Computed properties of YHfInAl (P4mm)

YHfInAl was derived from YScInAl (P4mm) by replacing Sc by Hf.

Method
r2SCAN: meta-GGA DFT (our DFT code), gave the structure
HSE06: hybrid DFT (our DFT code), relaxed for itself
PBEsol: plane-wave DFT (our DFT code), relaxed for itself
LDA: plane-wave DFT (VASP), relaxed for itself

Computing times, on virtual CPUs of a shared Intel Xeon server
Method | k-points | One run
r2SCAN (our DFT code) | 11×11×6 | 2 min on 1 CPU
r2SCAN (GPAW) | 11×11×6 | not given
PBEsol (our DFT code) | 11×11×6 | 78 s on 1 CPU
LDA (VASP) | 11×11×6 | not given
r2SCAN+SOC (VASP) | 11×11×6 | not given
r2SCAN+D3(BJ)-ATM (our DFT code) | 11×11×6 | 74 s on 1 CPU
MS-B86bl (VASP) | 11×11×6 | not given
HSE06 (our DFT code) | 9×9×5 | 1.7 min on 4 CPUs
One run is the wall time to compute the 4-atom cell from scratch, at fixed geometry with those k-points, plus any analysis of its bands, orbitals and charges, which differs between methods.

The cell's proportions changed by 37% as it relaxed. HSE06 tends to make a metal's bands too wide and its moments too large, so a GGA is often nearer to measurement. The density of states is a broadened average over interpolated bands, and can be 20% or more from the value at the Fermi level itself.

Properties
Formation energy (eV/atom): r2SCAN gives −0.384, HSE06 gives −0.376, PBEsol gives −0.354, LDA gives −0.381
Volume per atom (Å³): r2SCAN gives 22.02, HSE06 gives 22.07, PBEsol gives 21.44, LDA gives 20.78
Bulk modulus (GPa): HSE06 gives 83, PBEsol gives 85
Density of states at E_F (states/eV per atom): r2SCAN gives 0.82, HSE06 gives 0.64, PBEsol gives 0.91, LDA gives 0.87
Shear modulus (GPa): PBEsol gives 46
Debye temperature from elasticity (K): PBEsol gives 288
Highest phonon at Γ (cm⁻¹): HSE06 gives 288, PBEsol gives 280

It has no band gap in r2SCAN, and the states at the Fermi level are mainly Y d and Hf d. It has none in HSE06 either. The machine-learned potential SevenNet-0 has no result, as it relaxes the crystal to another structure.

Stability
At 0 K, PBEsol finds no imaginary vibration at the zone centre.

Structure
data_YHfInAl
_symmetry_space_group_name_H-M 'P4mm'
_symmetry_Int_Tables_number 99
_cell_length_a 3.169
_cell_length_b 3.169
_cell_length_c 8.771
_cell_angle_alpha 90
_cell_angle_beta 90
_cell_angle_gamma 90
loop_
_atom_site_label
_atom_site_fract_x
_atom_site_fract_y
_atom_site_fract_z
Al1 0.5 0.5 0.2534
Hf1 0 0 0.472
Y1 0 0 0.0019
In1 0.5 0.5 0.7239